Relaxed structures: YTi2Co2

Films of YTi2Co2 with (100) faces were cut to different thicknesses. Each has the bulk's composition, and bare surfaces. Indices refer to the conventional cell of the ordered crystal (I4/mmm). The in-plane lattice was held at the bulk's, and all atoms relaxed.

YTi2Co2 (I4/mmm), relaxed in r2SCAN:
{"group": "I4/mmm", "cell": {"a": 4.135, "c": 9.787}, "sites": [["Co", "4e", 0, 0, 0.3858], ["Ti", "4d", 0, 0.5, 0.25], ["Y", "2a", 0, 0, 0]]}

YTi2Co2 (I4/mmm), relaxed in r2SCAN+rVV10:
{"group": "I4/mmm", "cell": {"a": 4.123, "c": 9.754}, "sites": [["Co", "4e", 0, 0, 0.3859], ["Ti", "4d", 0, 0.5, 0.25], ["Y", "2a", 0, 0, 0]]}

The (100) surface of YTi2Co2 (I4/mmm), 4.1 Å film, relaxed in r2SCAN:
10
Lattice="9.7863 0 0 0 4.1351 0 0 0 15.0446" pbc="T T F"
Y 4.893 2.068 6.01
Ti 1.935 0 6.588
Ti 7.852 0 6.588
Co 1.056 2.068 7.462
Co 8.73 2.068 7.462
Co 3.837 0 7.582
Co 5.949 0 7.582
Ti 2.958 2.068 8.456
Ti 6.828 2.068 8.456
Y 0 0 9.035

The (100) surface of YTi2Co2 (I4/mmm), 4.1 Å film, relaxed in PBEsol:
10
Lattice="9.7593 0 0 0 4.089 0 0 0 15.0446" pbc="T T F"
Y 4.88 2.044 6.298
Ti 2.125 0 6.501
Ti 7.634 0 6.501
Co 1.084 2.044 7.191
Co 8.675 2.044 7.191
Co 3.796 0 7.854
Co 5.963 0 7.854
Ti 2.755 2.044 8.543
Ti 7.005 2.044 8.543
Y 0 0 8.747

The (100) surface of YTi2Co2 (I4/mmm), 4.1 Å film, relaxed in r2SCAN+rVV10:
10
Lattice="9.7538 0 0 0 4.1234 0 0 0 15.0446" pbc="T T F"
Y 4.877 2.062 6.015
Ti 1.931 0 6.58
Ti 7.823 0 6.58
Co 1.054 2.062 7.454
Co 8.7 2.062 7.454
Co 3.823 0 7.591
Co 5.931 0 7.591
Ti 2.946 2.062 8.465
Ti 6.808 2.062 8.465
Y 0 0 9.03

The (100) surface of YTi2Co2 (I4/mmm), 8.2 Å film, relaxed in r2SCAN:
20
Lattice="9.7863 0 0 0 4.1351 0 0 0 19.1338" pbc="T T F"
Ti 2.362 0 6.523
Ti 7.424 0 6.523
Y 4.893 2.068 6.59
Co 1.124 2.068 6.767
Co 8.663 2.068 6.767
Co 3.769 0 8.336
Co 6.017 0 8.336
Ti 2.418 2.068 8.515
Ti 7.369 2.068 8.515
Y 0 0 8.605
Y 4.893 2.068 10.529
Ti 2.475 0 10.619
Ti 7.311 0 10.619
Co 1.124 2.068 10.798
Co 8.662 2.068 10.798
Co 3.77 0 12.367
Co 6.017 0 12.367
Y 0 0 12.544
Ti 2.531 2.068 12.611
Ti 7.255 2.068 12.611

The (100) surface of YTi2Co2 (I4/mmm), 8.2 Å film, relaxed in PBEsol:
20
Lattice="9.7593 0 0 0 4.089 0 0 0 19.1338" pbc="T T F"
Ti 2.365 0 6.54
Ti 7.394 0 6.54
Y 4.88 2.044 6.666
Co 1.126 2.044 6.768
Co 8.634 2.044 6.768
Co 3.74 0 8.372
Co 6.019 0 8.372
Ti 2.404 2.044 8.535
Ti 7.355 2.044 8.535
Y 0 0 8.606
Y 4.88 2.044 10.528
Ti 2.476 0 10.598
Ti 7.284 0 10.598
Co 1.139 2.044 10.762
Co 8.62 2.044 10.762
Co 3.754 0 12.365
Co 6.005 0 12.365
Y 0 0 12.467
Ti 2.515 2.044 12.593
Ti 7.244 2.044 12.593

The (100) surface of YTi2Co2 (I4/mmm), 8.2 Å film, relaxed in r2SCAN+rVV10:
20
Lattice="9.7538 0 0 0 4.1234 0 0 0 19.1338" pbc="T T F"
Ti 2.357 0 6.521
Ti 7.397 0 6.521
Y 4.877 2.062 6.588
Co 1.121 2.062 6.765
Co 8.633 2.062 6.765
Co 3.758 0 8.347
Co 5.996 0 8.347
Ti 2.413 2.062 8.519
Ti 7.341 2.062 8.519
Y 0 0 8.602
Y 4.877 2.062 10.531
Ti 2.464 0 10.614
Ti 7.289 0 10.614
Co 1.119 2.062 10.787
Co 8.635 2.062 10.787
Co 3.756 0 12.368
Co 5.998 0 12.368
Y 0 0 12.545
Ti 2.52 2.062 12.613
Ti 7.234 2.062 12.613

The (100) surface of YTi2Co2 (I4/mmm), 12.3 Å film, relaxed in r2SCAN:
30
Lattice="9.7863 0 0 0 4.1351 0 0 0 23.2229" pbc="T T F"
Ti 2.369 0 6.506
Ti 7.417 0 6.506
Y 4.893 2.068 6.582
Co 1.131 2.068 6.711
Co 8.655 2.068 6.711
Co 3.773 0 8.36
Co 6.013 0 8.36
Ti 2.425 2.068 8.494
Ti 7.362 2.068 8.494
Y 0 0 8.567
Ti 2.458 0 10.586
Ti 7.329 0 10.586
Y 4.893 2.068 10.554
Co 1.115 2.068 10.659
Co 8.672 2.068 10.659
Co 3.779 0 12.564
Co 6.008 0 12.564
Ti 2.436 2.068 12.637
Ti 7.351 2.068 12.637
Y 0 0 12.669
Ti 2.468 0 14.729
Ti 7.318 0 14.729
Y 4.893 2.068 14.656
Co 1.12 2.068 14.863
Co 8.667 2.068 14.863
Co 3.762 0 16.512
Co 6.025 0 16.512
Y 0 0 16.641
Ti 2.524 2.068 16.717
Ti 7.262 2.068 16.717

The (100) surface of YTi2Co2 (I4/mmm), 12.3 Å film, relaxed in PBEsol:
30
Lattice="9.7593 0 0 0 4.089 0 0 0 23.2229" pbc="T T F"
Ti 2.374 0 6.543
Ti 7.386 0 6.543
Co 1.134 2.044 6.74
Y 4.88 2.044 6.685
Co 8.625 2.044 6.74
Co 3.739 0 8.419
Co 6.021 0 8.419
Ti 2.411 2.044 8.537
Ti 7.348 2.044 8.537
Y 0 0 8.587
Ti 2.456 0 10.594
Ti 7.303 0 10.594
Y 4.88 2.044 10.564
Co 1.124 2.044 10.655
Co 8.635 2.044 10.655
Co 3.755 0 12.568
Co 6.004 0 12.568
Ti 2.424 2.044 12.629
Ti 7.335 2.044 12.629
Y 0 0 12.659
Y 4.88 2.044 14.636
Ti 2.469 0 14.686
Ti 7.291 0 14.686
Co 1.141 2.044 14.804
Co 8.618 2.044 14.804
Y 0 0 16.538
Co 3.745 0 16.483
Co 6.014 0 16.483
Ti 2.506 2.044 16.68
Ti 7.253 2.044 16.68

The (100) surface of YTi2Co2 (I4/mmm), 12.3 Å film, relaxed in r2SCAN+rVV10:
30
Lattice="9.7538 0 0 0 4.1234 0 0 0 23.2229" pbc="T T F"
Ti 2.363 0 6.509
Ti 7.391 0 6.509
Y 4.877 2.062 6.586
Co 1.128 2.062 6.718
Co 8.626 2.062 6.718
Co 3.761 0 8.375
Co 5.993 0 8.375
Ti 2.42 2.062 8.503
Ti 7.333 2.062 8.503
Y 0 0 8.572
Ti 2.451 0 10.587
Ti 7.303 0 10.587
Y 4.877 2.062 10.559
Co 1.112 2.062 10.656
Co 8.642 2.062 10.656
Co 3.765 0 12.567
Co 5.989 0 12.567
Ti 2.426 2.062 12.636
Ti 7.328 2.062 12.636
Y 0 0 12.664
Ti 2.457 0 14.72
Ti 7.297 0 14.72
Y 4.877 2.062 14.651
Co 1.116 2.062 14.848
Co 8.638 2.062 14.848
Co 3.749 0 16.505
Co 6.005 0 16.505
Y 0 0 16.637
Ti 2.514 2.062 16.714
Ti 7.24 2.062 16.714

The (100) surface of YTi2Co2 (I4/mmm), 16.4 Å film, relaxed in r2SCAN:
40
Lattice="9.7863 0 0 0 4.1351 0 0 0 27.3121" pbc="T T F"
Ti 2.373 0 6.486
Ti 7.413 0 6.486
Y 4.893 2.068 6.561
Co 1.133 2.068 6.687
Co 8.653 2.068 6.687
Co 3.775 0 8.341
Co 6.012 0 8.341
Y 0 0 8.542
Ti 2.428 2.068 8.474
Ti 7.358 2.068 8.474
Ti 2.459 0 10.562
Ti 7.328 0 10.562
Co 1.118 2.068 10.606
Y 4.893 2.068 10.552
Co 8.668 2.068 10.606
Y 0 0 12.642
Co 3.777 0 12.586
Co 6.01 0 12.586
Ti 2.439 2.068 12.619
Ti 7.347 2.068 12.619
Ti 2.454 0 14.693
Ti 7.332 0 14.693
Co 1.116 2.068 14.726
Y 4.893 2.068 14.67
Co 8.67 2.068 14.726
Co 3.775 0 16.706
Co 6.011 0 16.706
Y 0 0 16.76
Ti 2.435 2.068 16.751
Ti 7.352 2.068 16.751
Ti 2.465 0 18.838
Ti 7.321 0 18.838
Y 4.893 2.068 18.77
Co 1.118 2.068 18.972
Co 8.668 2.068 18.972
Co 3.76 0 20.625
Co 6.026 0 20.625
Y 0 0 20.751
Ti 2.52 2.068 20.826
Ti 7.266 2.068 20.826

The (100) surface of YTi2Co2 (I4/mmm), 16.4 Å film, relaxed in PBEsol:
40
Lattice="9.7593 0 0 0 4.089 0 0 0 27.3121" pbc="T T F"
Ti 2.377 0 6.544
Ti 7.383 0 6.544
Co 1.134 2.044 6.742
Y 4.88 2.044 6.677
Co 8.625 2.044 6.742
Co 3.745 0 8.418
Co 6.015 0 8.418
Ti 2.418 2.044 8.537
Ti 7.341 2.044 8.537
Y 0 0 8.586
Ti 2.457 0 10.594
Ti 7.302 0 10.594
Co 1.128 2.044 10.635
Y 4.88 2.044 10.582
Co 8.631 2.044 10.635
Y 0 0 12.649
Co 3.753 0 12.608
Co 6.006 0 12.608
Ti 2.435 2.044 12.631
Ti 7.324 2.044 12.631
Ti 2.445 0 14.681
Ti 7.314 0 14.681
Co 1.127 2.044 14.704
Y 4.88 2.044 14.663
Co 8.632 2.044 14.704
Y 0 0 16.73
Co 3.752 0 16.677
Co 6.008 0 16.677
Ti 2.422 2.044 16.718
Ti 7.337 2.044 16.718
Y 4.88 2.044 18.726
Ti 2.462 0 18.775
Ti 7.298 0 18.775
Co 1.135 2.044 18.894
Co 8.624 2.044 18.894
Y 0 0 20.636
Co 3.746 0 20.57
Co 6.014 0 20.57
Ti 2.503 2.044 20.768
Ti 7.256 2.044 20.768

The (100) surface of YTi2Co2 (I4/mmm), 16.4 Å film, relaxed in r2SCAN+rVV10:
40
Lattice="9.7538 0 0 0 4.1234 0 0 0 27.3121" pbc="T T F"
Ti 2.364 0 6.494
Ti 7.39 0 6.494
Y 4.877 2.062 6.572
Co 1.129 2.062 6.699
Co 8.625 2.062 6.699
Co 3.762 0 8.36
Co 5.992 0 8.36
Ti 2.423 2.062 8.488
Ti 7.331 2.062 8.488
Y 0 0 8.554
Ti 2.452 0 10.569
Ti 7.302 0 10.569
Co 1.115 2.062 10.612
Y 4.877 2.062 10.56
Co 8.639 2.062 10.612
Y 0 0 12.643
Co 3.765 0 12.592
Co 5.989 0 12.592
Ti 2.432 2.062 12.622
Ti 7.322 2.062 12.622
Ti 2.445 0 14.69
Ti 7.309 0 14.69
Co 1.112 2.062 14.72
Y 4.877 2.062 14.669
Co 8.642 2.062 14.72
Co 3.762 0 16.7
Co 5.992 0 16.7
Ti 2.425 2.062 16.743
Ti 7.329 2.062 16.743
Y 0 0 16.752
Ti 2.454 0 18.824
Ti 7.3 0 18.824
Y 4.877 2.062 18.758
Co 1.115 2.062 18.953
Co 8.639 2.062 18.953
Co 3.748 0 20.613
Co 6.006 0 20.613
Y 0 0 20.74
Ti 2.513 2.062 20.818
Ti 7.241 2.062 20.818
